V2Se3 (R-3c)

This crystal was derived from Fe2O3 (R-3c) by replacing Fe by V, then replacing O by Se.

Structure relaxed by r2SCAN in the program VASP. Relaxed separately: PBEsol (VASP).

Computing times, on virtual CPUs of a shared Intel Xeon server
Method | k-points | One run
r2SCAN (VASP) | 7×7×7 | not given
r2SCAN (GPAW) | 7×7×7 | 7.5 min on 8 CPUs
PBEsol (VASP) | 7×7×7 | not given
mTASK (VASP) | 7×7×7 | not given
PBEsol+DMFT (w2dynamics) | 8×8×8 | not given
One run is the wall time to compute the 10-atom cell from scratch, at fixed geometry with those k-points, plus any analysis of its bands, orbitals and charges, which differs between methods. DMFT's k-points and times are for primitive cells, which can have fewer atoms, and one run covers its bands and all the iterations of its loop.

The properties listed below are for a state without spin. A further run found that under PBEsol a magnetic state lies lower, so the missing moment comes from the set-up and isn't that functional's prediction. Bulk V2Se3 was computed without spin, since parallel spins gain little or nothing in it. At its relaxed geometry under PBEsol, an antiparallel start keeps its moments and ends about 30 meV per magnetic atom lower, so the moment, gap and stability given are not the ground state's. The density of states is a broadened average over interpolated bands, and can be 20% or more from the value at the Fermi level itself.

The crystal is trigonal, R-3c (No. 167, hexagonal axes), with a = 6.181 Å, c = 16.770 Å. Its sites are Se 18e (0, 0.3425, 1/4); V 12c (0, 0, 0.1734).

Formation energy (eV/atom): r2SCAN gives −0.754, PBEsol gives −0.695
Volume per atom (Å³): r2SCAN gives 18.49, PBEsol gives 17.60
Density of states at E_F (states/eV per atom): r2SCAN gives 0.84, PBEsol gives 0.78

It has no band gap in r2SCAN, and the states at the Fermi level are mainly V d. Dynamical mean-field theory (PBEsol+DMFT in w2dynamics; U = 5.8 eV and J = 0.64 eV on V d; a static U of 3 eV on Se p) describes the paramagnet at 600 K. Such results depend on U and J, and some true Mott insulators stay metals. The paramagnet is a metal whose quasiparticles are damped, so its mass enhancement is rough. It has a mass enhancement of 2.8 and unscreened d moments of up to 1.3 μB.